Relaxed structures: AgZn4In

In AgZn4In, one Zn atom in 16 was replaced by Ga or Cd. All runs used one cell of 24 atoms, in which the atoms and the lattice relaxed.

AgZn4In (F-43m), relaxed in r2SCAN+D3(BJ):
{"group": "F-43m", "cell": {"a": 7.259}, "sites": [["Ag", "4a", 0, 0, 0], ["In", "4c", 0.25, 0.25, 0.25], ["Zn", "16e", 0.1255, 0.1255, 0.6255]]}

Ga substituting for Zn in AgZn4In (F-43m), 1 in 16, relaxed in r2SCAN:
{"group": "R3m", "cell": {"a": 10.06, "c": 13.921}, "sites": [["Ag", "3a", 0, 0, 0.9849], ["Ag", "9b", 0.1669, 0.3338, 0.316], ["Ga", "3a", 0, 0, 0.3795], ["In", "3a", 0, 0, 0.7525], ["In", "9b", 0.0015, 0.5008, 0.7463], ["Zn", "9b", 0.0008, 0.5004, 0.3788], ["Zn", "9b", 0.0835, 0.1669, 0.5521], ["Zn", "9b", 0.1661, 0.083, 0.2084], ["Zn", "18c", 0.0829, 0.4155, 0.5464]]}

Ga substituting for Zn in AgZn4In (F-43m), 1 in 16, relaxed in PBEsol:
{"group": "R3m", "cell": {"a": 10.024, "c": 13.71}, "sites": [["Ag", "3a", 0, 0, 0.9857], ["Ag", "9b", 0.0002, 0.5001, 0.986], ["Ga", "3a", 0, 0, 0.3778], ["In", "3a", 0, 0, 0.7518], ["In", "9b", 0.0014, 0.5007, 0.7466], ["Zn", "9b", 0.0012, 0.5006, 0.378], ["Zn", "9b", 0.0834, 0.1668, 0.5511], ["Zn", "9b", 0.166, 0.083, 0.2074], ["Zn", "18c", 0.0829, 0.4157, 0.5463]]}

Ga substituting for Zn in AgZn4In (F-43m), 1 in 16, relaxed in r2SCAN+D3(BJ):
{"group": "R3m", "cell": {"a": 10.0, "c": 13.657}, "sites": [["Ag", "3a", 0, 0, 0.9865], ["Ag", "9b", 0.1674, 0.3347, 0.3223], ["Ga", "3a", 0, 0, 0.3784], ["In", "3a", 0, 0, 0.7517], ["In", "9b", 0.0015, 0.5007, 0.7469], ["Zn", "9b", 0.0834, 0.1668, 0.5505], ["Zn", "9b", 0.1658, 0.0829, 0.2082], ["Zn", "9b", 0.167, 0.3341, 0.7105], ["Zn", "18c", 0.0824, 0.4151, 0.5447]]}

Cd substituting for Zn in AgZn4In (F-43m), 1 in 16, relaxed in r2SCAN:
{"group": "R3m", "cell": {"a": 9.987, "c": 14.329}, "sites": [["Ag", "3a", 0, 0, 0.9869], ["Ag", "9b", 0.1668, 0.3336, 0.312], ["Cd", "3a", 0, 0, 0.3783], ["In", "3a", 0, 0, 0.7565], ["In", "9b", 0.0063, 0.5032, 0.7454], ["Zn", "9b", 0.0075, 0.5038, 0.3803], ["Zn", "9b", 0.0835, 0.167, 0.5542], ["Zn", "9b", 0.1669, 0.0835, 0.202], ["Zn", "18c", 0.0838, 0.4167, 0.5494]]}

Cd substituting for Zn in AgZn4In (F-43m), 1 in 16, relaxed in PBEsol:
{"group": "R3m", "cell": {"a": 9.975, "c": 13.992}, "sites": [["Ag", "3a", 0, 0, 0.9888], ["Ag", "9b", 0.1676, 0.3352, 0.315], ["Cd", "3a", 0, 0, 0.3771], ["In", "3a", 0, 0, 0.7544], ["In", "9b", 0.0053, 0.5027, 0.7456], ["Zn", "9b", 0.0068, 0.5034, 0.3795], ["Zn", "9b", 0.0836, 0.1672, 0.5525], ["Zn", "9b", 0.1669, 0.0835, 0.203], ["Zn", "18c", 0.0837, 0.4166, 0.5489]]}

Cd substituting for Zn in AgZn4In (F-43m), 1 in 16, relaxed in r2SCAN+D3(BJ):
{"group": "R3m", "cell": {"a": 9.928, "c": 14.065}, "sites": [["Ag", "3a", 0, 0, 0.9891], ["Ag", "9b", 0.1679, 0.3358, 0.317], ["Cd", "3a", 0, 0, 0.3771], ["In", "3a", 0, 0, 0.7552], ["In", "9b", 0.0059, 0.5029, 0.746], ["Zn", "9b", 0.0061, 0.503, 0.3791], ["Zn", "9b", 0.0835, 0.1671, 0.5525], ["Zn", "9b", 0.1669, 0.0835, 0.2023], ["Zn", "18c", 0.0836, 0.4165, 0.548]]}
